Relaxed structures from a DFT study of interstitial Al in GaN (P63mc)

They can include metastable forms and reference structures, such as a clean host or a free molecule. Learned potentials proposed many of the starting structures, and made any amorphous part.

A periodic cell (AlGa70N70, charge +1), relaxed in r2SCAN:
141
Lattice="9.5516 5.5146 -5.1844 3.1839 11.0292 5.1844 11.1435 -2.7573 5.1844" pbc="T T T"
N 9.554 7.288 -3.288
N 7.958 4.585 -3.223
N 11.12 4.592 -3.171
Ga 6.372 3.676 -2.587
Ga 9.536 3.663 -2.561
Ga 7.955 6.424 -2.601
Ga 11.139 6.419 -2.556
N 9.617 9.164 -0.851
N 15.904 3.66 -0.653
N 14.309 6.426 -0.655
N 1.611 0.903 -0.638
N 6.386 3.692 -0.631
N 9.542 3.674 -0.614
N 12.73 3.67 -0.63
N 11.128 6.434 -0.612
N 7.961 6.456 -0.643
N 12.728 9.195 -0.628
N 11.137 11.941 -0.643
N 4.782 1.024 -0.46
Ga 9.551 1.84 0.026
Ga 12.731 1.833 0.005
Ga 4.781 4.596 -0.009
Ga 7.965 4.622 0.011
Ga 11.14 4.591 0.004
Ga 14.324 4.592 -0.011
Ga 17.505 4.555 -0.048
Ga 6.363 7.384 -0.037
Ga 9.547 7.394 -0.025
Ga 12.728 7.352 -0.002
Ga 15.882 7.368 -0.048
Ga 11.117 10.1 -0.022
Ga 14.313 10.112 0.008
Ga 12.729 12.864 0.006
Ga 3.152 1.873 0.066
Ga 6.406 1.879 0.077
Ga 7.967 9.977 1.113
N 4.769 -0.922 1.945
N 17.499 4.523 1.891
N 1.657 4.629 1.885
N 4.787 4.6 1.944
N 14.331 4.598 1.942
N 6.366 7.391 1.946
N 15.849 7.38 1.89
N 17.464 10.14 1.906
N 9.556 1.844 1.98
N 12.731 1.833 1.959
N 15.917 1.819 1.953
N 3.158 1.852 2.002
N 6.39 1.851 2.015
N 7.968 4.624 1.968
N 11.137 4.597 1.958
N 9.542 7.403 1.953
N 12.718 7.361 1.952
N 11.118 10.1 1.958
N 14.32 10.116 1.96
N 9.53 12.847 1.96
N 15.906 12.848 2.014
N 12.72 12.859 1.964
N 19.103 7.35 2.077
Ga 17.352 6.344 2.407
Ga 20.854 6.349 2.411
Ga 19.109 9.358 2.437
Ga 4.77 0.91 2.576
Ga 7.976 0.931 2.642
Ga 11.145 0.919 2.603
Ga 14.322 0.911 2.576
Ga 3.208 3.69 2.608
Ga 6.374 3.699 2.596
Ga 9.551 3.682 2.605
Ga 12.74 3.68 2.568
Ga 15.901 3.65 2.586
Ga 4.774 6.429 2.587
Ga 11.136 6.433 2.577
Ga 14.296 6.432 2.587
Ga 7.957 6.464 2.598
Ga 12.744 9.195 2.597
Ga 15.908 9.192 2.586
Ga 11.133 11.943 2.612
Ga 14.307 11.943 2.624
Ga 17.495 11.95 2.633
Ga 15.921 14.706 2.595
Ga 6.215 9.114 2.834
Ga 9.705 9.12 2.847
Ga 7.963 12.09 2.811
N 7.958 10.113 2.891
Al 19.103 7.337 4.091
N 17.449 6.401 4.332
N 19.11 9.221 4.374
N 9.556 -1.864 4.536
N 14.335 0.918 4.526
N 6.353 3.693 4.536
N 12.753 3.689 4.512
N 15.924 3.675 4.539
N 4.767 6.425 4.545
N 11.143 6.439 4.529
N 14.327 6.439 4.54
N 3.17 9.187 4.546
N 15.938 9.179 4.542
N 7.964 0.921 4.602
N 11.142 0.92 4.575
N 9.552 3.674 4.576
N 7.956 6.458 4.551
N 12.755 9.2 4.554
N 11.141 11.948 4.57
N 14.319 11.942 4.571
N 17.505 11.925 4.575
N 20.693 11.929 4.56
N 6.275 9.139 4.732
N 9.646 9.147 4.744
Ga 11.146 -0.952 5.143
Ga 12.765 1.862 5.129
Ga 7.936 4.614 5.149
Ga 11.175 4.608 5.137
Ga 7.956 10.114 5.13
Ga 9.554 1.839 5.211
Ga 14.337 4.603 5.175
Ga 15.943 7.335 5.15
Ga 12.736 7.358 5.177
Ga 14.352 10.102 5.196
Ga 17.544 10.075 5.17
Ga 20.673 10.082 5.171
Ga 22.277 12.849 5.195
Ga 19.098 12.857 5.184
Ga 6.347 7.305 5.265
Ga 9.563 7.306 5.26
Ga 4.721 10.118 5.265
Ga 11.203 10.131 5.271
N 11.197 4.631 7.081
N 14.336 4.602 7.132
N 15.943 7.336 7.13
N 12.739 7.36 7.129
N 17.54 10.082 7.137
N 9.549 7.324 7.191
N 11.164 10.127 7.205
N 14.35 10.106 7.152
Ga 12.749 3.683 7.768
Ga 11.164 6.446 7.797
Ga 14.317 6.437 7.772
Ga 9.539 9.192 7.762
Ga 12.755 9.185 7.782
Ga 15.94 9.176 7.779

A periodic cell (AlGa70N70, charge +2, atomic moments summing to 0.8 μB), relaxed in r2SCAN:
141
Lattice="9.5516 5.5146 -5.1844 3.1839 11.0292 5.1844 11.1435 -2.7573 5.1844" pbc="T T T"
N 7.957 4.559 -3.232
N 11.13 4.583 -3.189
N 9.56 7.304 -3.239
Ga 6.363 3.656 -2.583
Ga 9.545 3.659 -2.561
Ga 7.958 6.384 -2.62
Ga 11.171 6.406 -2.587
N 7.959 6.358 -0.677
N 9.513 9.22 -0.694
N 1.598 0.905 -0.626
N 6.363 3.651 -0.627
N 9.557 3.653 -0.612
N 12.739 3.667 -0.612
N 15.914 3.669 -0.626
N 11.168 6.411 -0.634
N 14.319 6.432 -0.628
N 12.71 9.19 -0.624
N 11.139 11.941 -0.634
Ga 6.336 7.257 -0.062
Ga 9.579 7.252 -0.058
Ga 3.184 1.833 0.017
Ga 6.37 1.82 0.031
Ga 9.555 1.822 0.033
Ga 12.731 1.829 0.022
Ga 7.959 4.541 0.015
Ga 4.772 4.565 0.004
Ga 11.148 4.565 0.021
Ga 14.326 4.594 0.006
Ga 17.509 4.569 -0.018
Ga 12.742 7.355 0.018
Ga 15.894 7.363 -0.013
Ga 11.13 10.12 0.023
Ga 14.311 10.108 0.016
Ga 12.733 12.864 0.018
Ga 7.966 8.854 0.899
N 17.503 4.544 1.94
N 1.633 4.609 1.934
N 15.879 7.368 1.941
N 17.459 10.157 1.924
N 4.769 -0.921 1.987
N 3.185 1.839 1.968
N 6.374 1.834 1.985
N 9.552 1.84 1.991
N 12.734 1.832 1.977
N 15.917 1.814 1.956
N 4.781 4.6 1.955
N 7.962 4.598 1.972
N 11.138 4.598 1.974
N 14.326 4.597 1.959
N 6.365 7.386 1.959
N 9.544 7.391 1.963
N 12.73 7.359 1.967
N 11.149 10.11 1.977
N 14.325 10.112 1.967
N 9.545 12.846 1.953
N 12.733 12.86 1.969
N 15.902 12.867 1.989
N 19.105 7.383 2.118
N 7.96 10.073 2.271
Ga 17.387 6.356 2.474
Ga 20.82 6.358 2.478
Ga 19.106 9.42 2.467
Ga 4.776 0.914 2.608
Ga 7.966 0.928 2.639
Ga 11.141 0.925 2.625
Ga 14.326 0.901 2.59
Ga 15.89 3.638 2.578
Ga 3.208 3.671 2.608
Ga 6.363 3.675 2.598
Ga 9.553 3.672 2.62
Ga 12.739 3.673 2.591
Ga 4.761 6.427 2.61
Ga 7.955 6.416 2.627
Ga 11.153 6.433 2.603
Ga 14.305 6.427 2.607
Ga 12.752 9.193 2.617
Ga 15.907 9.199 2.605
Ga 14.318 11.944 2.623
Ga 7.961 11.965 2.625
Ga 11.147 11.956 2.617
Ga 17.488 11.98 2.627
Ga 15.915 14.702 2.621
Ga 6.247 9.21 2.792
Ga 9.672 9.212 2.801
Al 19.102 7.48 4.093
N 19.106 9.254 4.442
N 14.329 0.903 4.541
N 6.349 3.681 4.545
N 12.746 3.677 4.54
N 15.894 3.652 4.534
N 11.153 6.446 4.548
N 17.55 6.461 4.485
N 9.558 -1.854 4.563
N 7.967 0.926 4.611
N 11.135 0.924 4.602
N 9.549 3.678 4.592
N 4.771 6.427 4.558
N 7.958 6.449 4.56
N 14.35 6.433 4.56
N 3.183 9.182 4.555
N 12.747 9.195 4.57
N 15.927 9.185 4.555
N 7.959 11.947 4.58
N 11.146 11.938 4.571
N 14.326 11.94 4.572
N 17.506 11.943 4.569
N 20.695 11.94 4.555
N 6.335 9.177 4.675
N 9.588 9.182 4.686
Ga 11.149 -0.941 5.17
Ga 9.551 1.849 5.228
Ga 12.76 1.844 5.163
Ga 7.93 4.609 5.165
Ga 11.169 4.611 5.155
Ga 14.322 4.598 5.196
Ga 6.353 7.329 5.238
Ga 9.561 7.329 5.236
Ga 12.749 7.359 5.199
Ga 15.934 7.362 5.2
Ga 4.74 10.113 5.246
Ga 7.957 10.114 5.226
Ga 14.338 10.112 5.212
Ga 17.514 10.106 5.186
Ga 20.696 10.105 5.189
Ga 22.284 12.848 5.192
Ga 19.101 12.859 5.189
Ga 11.183 10.123 5.263
N 11.199 4.643 7.101
N 14.331 4.598 7.145
N 12.746 7.368 7.146
N 17.522 10.089 7.133
N 9.548 7.343 7.174
N 15.915 7.354 7.153
N 11.156 10.119 7.202
N 14.338 10.118 7.167
Ga 12.747 3.683 7.786
Ga 14.315 6.435 7.79
Ga 11.164 6.469 7.796
Ga 9.548 9.192 7.795
Ga 12.751 9.195 7.8
Ga 15.925 9.197 7.791

A periodic cell (AlGa36N36, charge +3), relaxed in HSE06:
73
Lattice="9.5516 0 0 4.7758 8.2719 0 0 0 10.3689" pbc="T T T"
Ga 3.201 1.846 0.012
Ga 6.371 1.844 0.015
Ga 4.784 4.591 0.014
Al 14.318 8.264 1.115
N 9.556 1.722 1.892
N 7.953 4.588 1.94
N 11.151 4.588 1.939
N 6.272 7.411 1.891
N 9.552 7.357 1.94
N 12.828 7.403 1.895
N 3.204 1.847 1.959
N 6.35 1.847 1.961
N 4.778 4.57 1.96
Ga 4.777 0.923 2.615
Ga 3.191 3.67 2.615
Ga 6.363 3.67 2.616
Ga 9.552 3.685 2.579
Ga 7.971 6.425 2.58
Ga 11.133 6.424 2.581
Ga 1.712 0.985 2.724
Ga 7.84 0.985 2.727
Ga 4.776 6.292 2.726
N 9.558 3.661 4.51
N 7.951 6.444 4.511
N 11.164 6.444 4.511
N 1.606 0.925 4.607
N 4.784 0.93 4.553
N 7.959 0.925 4.609
N 3.199 3.674 4.553
N 6.367 3.674 4.555
N 4.783 6.426 4.608
Ga 3.211 1.852 5.231
Ga 6.354 1.852 5.234
Ga 9.558 1.852 5.216
Ga 4.783 4.574 5.234
Ga 7.96 4.594 5.154
Ga 11.156 4.593 5.152
Ga 6.384 7.349 5.217
Ga 12.732 7.349 5.217
Ga 9.557 7.362 5.153
N 7.952 4.588 7.099
N 11.156 4.586 7.097
N 9.553 7.363 7.098
N 3.186 1.836 7.174
N 6.373 1.835 7.178
N 9.555 1.842 7.17
N 4.779 4.596 7.179
N 6.375 7.348 7.17
N 12.733 7.348 7.171
Ga 9.554 3.712 7.7
Ga 7.994 6.413 7.701
Ga 11.112 6.412 7.698
Ga 1.598 0.919 7.762
Ga 4.779 0.913 7.783
Ga 7.963 0.918 7.764
Ga 3.183 3.677 7.783
Ga 6.374 3.677 7.783
Ga 4.779 6.432 7.765
N 4.786 0.921 9.741
N 3.192 3.681 9.741
N 6.376 3.678 9.741
N 9.557 3.775 9.666
N 8.049 6.386 9.667
N 11.064 6.385 9.663
N 1.556 0.896 9.783
N 8.022 0.888 9.794
N 4.782 6.499 9.793
Ga 9.565 2.024 10.177
Ga 6.537 7.269 10.178
Ga 12.577 7.259 10.172
Ga 7.952 4.589 10.364
Ga 11.163 4.589 10.362
Ga 9.557 7.37 10.363

A periodic cell (AlGa36N36, charge +2, net moment 1 μB), relaxed in HSE06:
73
Lattice="9.5516 0 0 4.7758 8.2719 0 0 0 10.3689" pbc="T T T"
Ga 9.555 0.591 0.899
N 4.768 4.608 1.929
N 7.959 4.595 1.928
N 11.128 4.595 1.927
N 6.355 7.407 1.939
N 9.544 7.363 1.928
N 12.735 7.404 1.936
N 3.171 1.845 1.953
N 6.365 1.846 1.952
N 9.547 1.809 2.275
Ga 4.769 0.924 2.569
Ga 3.18 3.692 2.569
Ga 6.355 3.692 2.569
Ga 9.544 3.701 2.599
Ga 4.769 6.421 2.591
Ga 7.969 6.436 2.561
Ga 11.121 6.436 2.56
Ga 1.7 0.948 2.791
Ga 7.84 0.947 2.784
N 4.773 0.925 4.518
N 3.186 3.685 4.514
N 6.359 3.685 4.514
N 4.774 6.437 4.529
N 7.961 6.449 4.505
N 11.137 6.449 4.504
N 9.548 3.694 4.576
N 1.611 0.927 4.694
N 7.935 0.928 4.688
Ga 7.934 4.619 5.132
Ga 11.163 4.619 5.133
Ga 3.231 1.873 5.195
Ga 6.315 1.873 5.193
Ga 9.547 1.869 5.203
Ga 4.772 4.596 5.161
Ga 6.372 7.318 5.173
Ga 12.726 7.318 5.17
Ga 9.549 7.364 5.158
N 3.212 1.855 7.13
N 6.322 1.857 7.128
N 4.768 4.576 7.108
N 7.904 4.628 7.077
N 11.183 4.627 7.076
N 6.358 7.317 7.116
N 12.732 7.315 7.113
N 9.545 7.364 7.116
N 9.542 1.871 7.299
Ga 1.691 0.856 7.644
Ga 7.842 0.855 7.642
Ga 9.543 3.882 7.621
Ga 4.769 6.396 7.738
Ga 7.963 6.439 7.744
Ga 11.127 6.439 7.744
Ga 4.768 0.917 7.793
Ga 3.184 3.684 7.772
Ga 6.352 3.685 7.772
Al 9.542 1.969 9.267
N 9.548 3.747 9.601
N 1.541 0.948 9.666
N 4.771 0.93 9.74
N 7.996 0.942 9.659
N 3.17 3.664 9.72
N 6.376 3.665 9.72
N 4.773 6.371 9.675
N 7.984 6.418 9.693
N 11.115 6.418 9.694
Ga 7.964 4.577 10.348
Ga 11.132 4.576 10.348
Ga 6.399 7.257 10.283
Ga 12.699 7.261 10.284
Ga 3.16 1.841 10.367
Ga 6.383 1.84 10.367
Ga 4.772 4.558 10.351
Ga 9.549 7.363 10.356

A periodic cell (AlGa36N36, charge +1), relaxed in HSE06:
73
Lattice="9.5516 0 0 4.7758 8.2719 0 0 0 10.3689" pbc="T T T"
Ga 9.563 1.661 1.084
N 3.146 1.818 1.922
N 6.39 1.82 1.921
N 4.767 4.59 1.925
N 7.977 4.567 1.929
N 11.11 4.567 1.924
N 9.545 7.343 1.918
N 6.358 7.385 1.929
N 12.732 7.385 1.923
Ga 4.769 0.911 2.53
Ga 4.769 6.432 2.549
Ga 7.954 6.421 2.534
Ga 11.136 6.423 2.535
Ga 3.173 3.669 2.55
Ga 6.361 3.67 2.552
Ga 1.739 0.832 2.821
Ga 7.803 0.838 2.812
Ga 9.544 3.804 2.773
N 9.546 1.83 2.865
N 4.772 0.908 4.479
N 3.186 3.676 4.499
N 6.359 3.676 4.501
N 4.772 6.425 4.498
N 7.961 6.43 4.484
N 11.133 6.431 4.485
N 1.669 0.868 4.733
N 7.876 0.869 4.725
N 9.548 3.764 4.707
Ga 9.547 1.838 5.055
Ga 9.546 7.349 5.147
Ga 3.251 1.865 5.18
Ga 6.294 1.864 5.178
Ga 4.771 4.593 5.155
Ga 7.905 4.63 5.178
Ga 11.19 4.63 5.178
Ga 6.374 7.271 5.179
Ga 12.722 7.274 5.177
N 3.241 1.867 7.097
N 6.292 1.865 7.096
N 4.767 4.587 7.112
N 7.897 4.616 7.104
N 11.189 4.616 7.103
N 6.361 7.266 7.097
N 9.544 7.343 7.112
N 12.725 7.266 7.096
N 9.541 1.825 7.241
Ga 1.714 0.834 7.546
Ga 7.821 0.835 7.551
Ga 9.543 3.803 7.58
Ga 4.767 0.905 7.785
Ga 3.191 3.677 7.774
Ga 6.344 3.676 7.773
Ga 4.767 6.407 7.774
Ga 7.958 6.424 7.782
Ga 11.13 6.423 7.783
Al 9.548 1.813 9.232
N 1.655 0.882 9.488
N 7.894 0.883 9.493
N 9.549 3.693 9.539
N 4.772 0.911 9.73
N 3.18 3.669 9.722
N 6.368 3.668 9.72
N 4.773 6.433 9.722
N 7.955 6.417 9.725
N 11.142 6.417 9.728
Ga 3.15 1.817 10.307
Ga 6.394 1.817 10.308
Ga 4.774 4.59 10.349
Ga 7.986 4.56 10.32
Ga 11.111 4.559 10.317
Ga 9.548 7.34 10.34
Ga 6.367 7.381 10.307
Ga 12.731 7.382 10.305

A periodic cell (AlGa36N36, charge +3), relaxed in DD-RSH-CAM:
73
Lattice="9.5516 0 0 4.7758 8.2719 0 0 0 10.3689" pbc="T T T"
Ga 3.2 1.845 0.013
Ga 6.372 1.843 0.015
Ga 4.784 4.592 0.015
Al 14.318 8.264 1.117
N 9.556 1.718 1.889
N 7.953 4.588 1.94
N 11.151 4.588 1.94
N 6.268 7.413 1.888
N 9.552 7.357 1.941
N 12.832 7.405 1.891
N 3.204 1.846 1.961
N 6.35 1.847 1.963
N 4.778 4.57 1.962
Ga 4.777 0.924 2.614
Ga 3.192 3.67 2.614
Ga 6.362 3.67 2.616
Ga 9.553 3.683 2.577
Ga 7.969 6.426 2.578
Ga 11.134 6.425 2.579
Ga 1.71 0.984 2.724
Ga 7.841 0.985 2.727
Ga 4.776 6.294 2.727
N 9.558 3.66 4.509
N 7.95 6.444 4.51
N 11.165 6.444 4.511
N 1.606 0.925 4.608
N 4.784 0.93 4.554
N 7.958 0.926 4.61
N 3.199 3.674 4.554
N 6.367 3.674 4.555
N 4.783 6.426 4.61
Ga 3.211 1.852 5.231
Ga 6.354 1.852 5.234
Ga 9.558 1.851 5.217
Ga 4.783 4.574 5.234
Ga 7.96 4.594 5.153
Ga 11.156 4.593 5.151
Ga 6.383 7.349 5.217
Ga 12.733 7.349 5.217
Ga 9.557 7.362 5.152
N 7.951 4.588 7.099
N 11.156 4.586 7.097
N 9.553 7.363 7.098
N 3.186 1.836 7.176
N 6.373 1.835 7.18
N 9.555 1.842 7.171
N 4.778 4.596 7.18
N 6.375 7.348 7.172
N 12.732 7.347 7.173
Ga 9.554 3.713 7.699
Ga 7.995 6.413 7.7
Ga 11.112 6.412 7.697
Ga 1.598 0.919 7.762
Ga 4.779 0.913 7.784
Ga 7.964 0.918 7.764
Ga 3.183 3.677 7.783
Ga 6.374 3.677 7.784
Ga 4.779 6.433 7.765
N 4.787 0.921 9.742
N 3.193 3.681 9.742
N 6.376 3.678 9.743
N 9.557 3.777 9.665
N 8.05 6.385 9.666
N 11.063 6.385 9.662
N 1.554 0.895 9.785
N 8.025 0.887 9.796
N 4.783 6.502 9.796
Ga 9.565 2.026 10.174
Ga 6.538 7.268 10.176
Ga 12.576 7.258 10.169
Ga 7.953 4.59 10.363
Ga 11.162 4.589 10.361
Ga 9.557 7.369 10.362

A periodic cell (AlGa36N36, charge +2, net moment 1 μB), relaxed in DD-RSH-CAM:
73
Lattice="9.5516 0 0 4.7758 8.2719 0 0 0 10.3689" pbc="T T T"
Ga 9.555 0.593 0.902
N 4.768 4.608 1.928
N 7.96 4.596 1.929
N 11.127 4.595 1.928
N 6.35 7.414 1.936
N 9.544 7.363 1.927
N 12.74 7.411 1.933
N 3.171 1.845 1.954
N 6.365 1.846 1.953
N 9.547 1.804 2.281
Ga 4.768 0.925 2.568
Ga 3.179 3.693 2.568
Ga 6.356 3.693 2.568
Ga 9.544 3.698 2.6
Ga 4.769 6.423 2.591
Ga 7.967 6.439 2.559
Ga 11.123 6.439 2.557
Ga 7.838 0.949 2.79
Ga 1.702 0.95 2.797
N 4.773 0.925 4.518
N 3.187 3.685 4.514
N 6.359 3.685 4.514
N 4.774 6.438 4.529
N 7.961 6.45 4.504
N 11.138 6.45 4.502
N 9.549 3.694 4.578
N 1.612 0.928 4.7
N 7.934 0.929 4.694
Ga 7.934 4.62 5.131
Ga 11.163 4.62 5.131
Ga 3.232 1.874 5.197
Ga 6.314 1.874 5.195
Ga 9.547 1.87 5.205
Ga 4.772 4.596 5.16
Ga 6.372 7.318 5.173
Ga 12.726 7.319 5.171
Ga 9.549 7.364 5.156
N 3.211 1.854 7.132
N 6.322 1.855 7.13
N 4.768 4.574 7.108
N 7.904 4.628 7.075
N 11.183 4.627 7.075
N 6.358 7.317 7.117
N 12.731 7.315 7.114
N 9.545 7.364 7.116
N 9.542 1.871 7.304
Ga 1.691 0.856 7.646
Ga 7.843 0.855 7.643
Ga 9.543 3.881 7.618
Ga 4.769 6.395 7.735
Ga 7.963 6.439 7.741
Ga 11.127 6.438 7.741
Ga 4.768 0.917 7.794
Ga 3.184 3.683 7.771
Ga 6.352 3.684 7.77
Al 9.542 1.972 9.265
N 9.548 3.745 9.597
N 1.532 0.948 9.671
N 4.772 0.93 9.742
N 8.005 0.943 9.663
N 3.17 3.663 9.72
N 6.377 3.663 9.72
N 4.772 6.369 9.672
N 7.986 6.416 9.691
N 11.113 6.416 9.693
Ga 4.772 4.557 10.349
Ga 7.965 4.574 10.347
Ga 11.131 4.574 10.346
Ga 6.4 7.253 10.278
Ga 12.698 7.257 10.278
Ga 3.157 1.84 10.367
Ga 6.386 1.839 10.366
Ga 9.549 7.363 10.355

A periodic cell (AlGa36N36, charge +1), relaxed in DD-RSH-CAM:
73
Lattice="9.5516 0 0 4.7758 8.2719 0 0 0 10.3689" pbc="T T T"
Ga 9.563 1.659 1.086
N 3.144 1.816 1.923
N 6.391 1.819 1.921
N 4.767 4.59 1.926
N 7.978 4.566 1.93
N 11.109 4.566 1.924
N 9.545 7.343 1.919
N 6.358 7.386 1.93
N 12.732 7.387 1.923
Ga 4.769 0.911 2.53
Ga 3.173 3.669 2.55
Ga 4.769 6.432 2.548
Ga 7.954 6.421 2.533
Ga 11.136 6.422 2.534
Ga 6.362 3.67 2.551
Ga 1.74 0.832 2.828
Ga 7.802 0.838 2.818
Ga 9.544 3.802 2.777
N 9.546 1.827 2.865
N 4.772 0.909 4.48
N 3.186 3.676 4.499
N 6.359 3.676 4.501
N 4.772 6.425 4.498
N 7.961 6.43 4.484
N 11.133 6.431 4.485
N 1.669 0.868 4.739
N 7.876 0.869 4.731
N 9.548 3.764 4.711
Ga 9.547 1.838 5.05
Ga 9.546 7.349 5.147
Ga 3.251 1.865 5.181
Ga 6.294 1.864 5.18
Ga 4.772 4.593 5.154
Ga 7.906 4.63 5.178
Ga 11.19 4.63 5.178
Ga 6.374 7.271 5.181
Ga 12.722 7.273 5.178
N 3.241 1.866 7.098
N 6.292 1.865 7.097
N 4.767 4.587 7.113
N 7.897 4.617 7.104
N 11.189 4.617 7.103
N 6.361 7.266 7.098
N 9.544 7.343 7.114
N 12.724 7.266 7.097
N 9.541 1.825 7.239
Ga 1.712 0.835 7.544
Ga 7.822 0.836 7.548
Ga 9.543 3.803 7.576
Ga 4.767 0.905 7.784
Ga 3.191 3.677 7.773
Ga 6.344 3.676 7.771
Ga 4.767 6.407 7.772
Ga 7.957 6.424 7.781
Ga 11.13 6.423 7.783
Al 9.548 1.815 9.222
N 1.649 0.885 9.487
N 7.9 0.886 9.491
N 9.549 3.689 9.536
N 4.772 0.911 9.731
N 3.18 3.669 9.722
N 6.368 3.668 9.72
N 4.774 6.433 9.722
N 7.955 6.417 9.726
N 11.143 6.417 9.729
Ga 3.149 1.817 10.306
Ga 6.396 1.817 10.306
Ga 4.774 4.59 10.348
Ga 7.986 4.56 10.318
Ga 11.11 4.559 10.315
Ga 9.548 7.34 10.34
Ga 6.366 7.382 10.305
Ga 12.732 7.382 10.303

A periodic cell (AlGa36N36, charge +2, atomic moments summing to 0.8 μB), relaxed in r2SCAN:
73
Lattice="9.5516 0 0 4.7758 8.2719 0 0 0 10.3689" pbc="T T T"
Ga 4.779 4.593 0.016
Ga 7.968 4.609 0
Al 8.076 0.977 1.492
N 9.613 1.867 1.825
N 3.161 1.846 1.919
N 6.414 1.806 1.884
N 7.955 4.572 1.946
N 11.146 4.563 1.92
N 6.352 7.348 1.944
N 9.499 7.314 1.9
N 12.741 7.396 1.881
N 4.785 4.593 1.962
Ga 4.683 0.893 2.512
Ga 11.087 6.36 2.515
Ga 1.572 0.91 2.571
Ga 3.193 3.675 2.579
Ga 6.378 3.652 2.59
Ga 9.542 3.654 2.572
Ga 4.768 6.444 2.589
Ga 7.928 6.408 2.577
Ga 6.875 0.293 3.481
N 1.594 0.923 4.518
N 4.827 0.937 4.535
N 3.202 3.681 4.517
N 6.382 3.675 4.544
N 9.561 3.667 4.519
N 4.787 6.439 4.542
N 7.978 6.439 4.522
N 11.187 6.459 4.537
N 7.94 0.901 4.859
Ga 9.578 1.847 5.188
Ga 3.183 1.852 5.153
Ga 4.787 4.597 5.162
Ga 7.978 4.605 5.161
Ga 11.16 4.577 5.153
Ga 9.546 7.344 5.191
Ga 6.389 7.356 5.159
Ga 6.342 1.95 5.378
Ga 12.822 7.265 5.374
N 3.191 1.84 7.096
N 4.776 4.588 7.111
N 7.961 4.597 7.105
N 11.154 4.588 7.096
N 6.374 7.343 7.103
N 9.551 7.346 7.125
N 9.561 1.837 7.163
N 6.361 1.853 7.284
N 12.749 7.327 7.281
Ga 1.619 0.902 7.723
Ga 9.555 3.697 7.725
Ga 4.739 0.9 7.764
Ga 7.983 0.924 7.797
Ga 3.188 3.672 7.753
Ga 6.37 3.729 7.785
Ga 4.827 6.399 7.783
Ga 7.956 6.426 7.756
Ga 11.114 6.4 7.764
N 1.652 0.889 9.666
N 4.757 0.898 9.707
N 3.198 3.68 9.709
N 6.372 3.72 9.721
N 9.559 3.738 9.668
N 4.818 6.408 9.719
N 7.95 6.425 9.701
N 11.118 6.42 9.706
N 7.998 0.936 9.892
Ga 6.269 1.903 10.234
Ga 9.74 1.943 10.214
Ga 12.743 7.227 10.235
Ga 3.192 1.846 10.337
Ga 11.158 4.591 10.338
Ga 9.526 7.334 10.333
Ga 6.385 7.348 10.367
